Computed properties of TiMo2WFe8 (P3m1)

This crystal was modelled from TiMo3Fe8 (P3m1; itself made from Fe2Mo by substitution) by replacing 33.3% of the Mo by W in an ordered pattern.

LDA: plane-wave DFT (VASP), gave the structure
PET-OMat-S: machine-learned potential, relaxed for itself

Computing times, on virtual CPUs of a shared server
Method | k-points | One run
LDA (VASP) | 8×8×4 | not given
r2SCAN (GPAW) | 8×8×4 | 25 min on 8 CPUs
PET-OMat-S | n/a | under 1 s on 1 CPU
One run is the wall time to compute the 12-atom cell from scratch, at fixed geometry with those k-points, plus any analysis of its bands, orbitals and charges, which differs between methods.

The density of states is a broadened average over interpolated bands, and can be 20% or more from the value at the Fermi level itself. The properties listed below are for a state with no moment on Fe. The k-mesh alone can make changes of about 3% in the density of states, so its trend here is hardly resolved.

Trigonal, P3m1 (No. 156), with a = 4.602 Å, c = 7.458 Å
Ti 1b (1/3, 2/3, 0.436)
Fe 1c (2/3, 1/3, 0.498), 1c (2/3, 1/3, 0.000), 3d (0.3222, 0.1611, 0.250), 3d (0.0104, 0.5052, 0.749)
W 1a (0, 0, 0.570)
Mo 1b (1/3, 2/3, 0.066), 1a (0, 0, 0.932)

At 0 K, PET-OMat-S finds no imaginary vibration in a supercell of 48 atoms.

Method | Formation energy (eV/atom) | Volume per atom (Å³) | Bulk modulus (GPa) | Density of states within 0.4 eV of E_F (states/eV per atom)
LDA | −0.235 | 11.40 | n/a | 1.39
PET-OMat-S | −0.075 | 12.25 | 167 | n/a

It has no band gap in LDA, and the states at the Fermi level are mainly Fe d. The force field EAM disagrees on the bulk modulus, giving 211 GPa.